Monoclinic Ag2FeSnSe2S2 from first principles

This crystal was derived from Ag2FeSnSe4 (Pmn21) by replacing 50% of the Se by S in an ordered pattern.

Method
We optimised the atoms and lattice with plane-wave PBEsol in VASP, keeping the symmetry. For comparison we relaxed it with the machine-learned potential PET-OMat-S.

Computing times, on virtual CPUs of a shared Intel Xeon server
Method | k-points | One run
PBEsol (VASP) | 4×4×5 | 3.5 min on 16 CPUs
r2SCAN (VASP) | 4×4×5 | 11 min on 8 CPUs
TM (VASP) | 4×4×5 | 12 min on 8 CPUs
HSE06 (VASP) | 2×3×3 | 30 min on 16 CPUs
PET-OMat-S | n/a | under 1 s on 1 CPU
One run is the wall time to compute the 16-atom cell from scratch, at fixed geometry with those k-points, plus any analysis of its bands, orbitals and charges, which differs between methods.

The formation energy's elemental references include the S8 molecule. Bulk Ag2FeSnSe2S2 was computed with parallel spins. At its relaxed geometry under PBEsol, one antiparallel start ends about 20 meV per magnetic atom lower, so the moment, gap and stability given are not the ground state's.

Structure
The crystal is monoclinic (Pc). Its primitive cell in POSCAR format:
Ag2FeSnSe2S2
1.0
7.9534 0 -0.0153
0 7.0609 0
-0.0129 0 6.709
Fe Se S Ag Sn
2 4 4 4 2
Direct
0.0072 0.6631 0.5246
0.5072 0.3369 0.0246
0.9983 0.6671 0.1692
0.4983 0.3329 0.6692
0.2685 0.1569 0.1256
0.7685 0.8431 0.6256
0.0002 0.3655 0.6366
0.5002 0.6345 0.1366
0.2347 0.8288 0.62
0.7347 0.1712 0.12
0.2599 0.8082 0.9855
0.2342 0.1669 0.5103
0.7342 0.8331 0.0103
0.7599 0.1918 0.4855
0.9969 0.3347 0.0072
0.4969 0.6653 0.5072

Properties
Property | Method and value
Formation energy (eV/atom) | PBEsol gives −0.200, PET-OMat-S gives −0.234
Spin moment per atom (μB) | PBEsol gives 0.50
Volume per atom (Å³) | PBEsol gives 23.55, PET-OMat-S gives 24.92
Bulk modulus (GPa) | PET-OMat-S gives 49

It has no band gap in PBEsol, and the states at the Fermi level are mainly Fe d. PBEsol+DMFT in the program w2dynamics has no result, as it moved more charge than its fixed density allows.

Stability
At 0 K, PET-OMat-S finds no imaginary vibration in a supercell of 32 atoms.